Relaxed structures: Au3AgIn

Films of Au3AgIn with (11-20) faces were cut to different thicknesses. Each has the bulk's composition, and bare surfaces. The in-plane lattice was held at the bulk's, and all atoms relaxed.

Au3AgIn (P3m1), relaxed in PBE (GPAW):
{"group": "P3m1", "cell": {"a": 4.614, "c": 5.736}, "sites": [["Ag", "1a", 0, 0, 0.341], ["Au", "1a", 0, 0, 0.8297], ["Au", "1b", "1/3", "2/3", 0.0192], ["Au", "1c", "2/3", "1/3", 0.1644], ["In", "1c", "2/3", "1/3", 0.6457]]}

The (11-20) surface of Au3AgIn (P3m1), 9.2 Å film, relaxed in PBE (GPAW):
20
Lattice="5.7352 0 0 0 7.9906 0 0 0 19.9015" pbc="T T F"
Au 0.587 1.227 6.482
In 2.012 6.747 6.542
Au 4.846 6.834 6.453
Au 0.8 4.103 6.671
Ag 3.589 4.311 6.673
Au 4.835 2.57 8.507
In 2.099 2.421 8.672
Au 5.218 5.363 8.895
Ag 3.741 7.897 8.954
Au 0.948 7.803 9.063
Au 0.948 3.807 10.838
Ag 3.741 3.902 10.948
Au 5.218 1.367 11.007
In 2.099 6.417 11.23
Au 4.835 6.565 11.394
Au 0.8 0.108 13.231
Ag 3.589 0.316 13.228
In 2.012 2.751 13.36
Au 4.846 2.839 13.448
Au 0.587 5.222 13.42
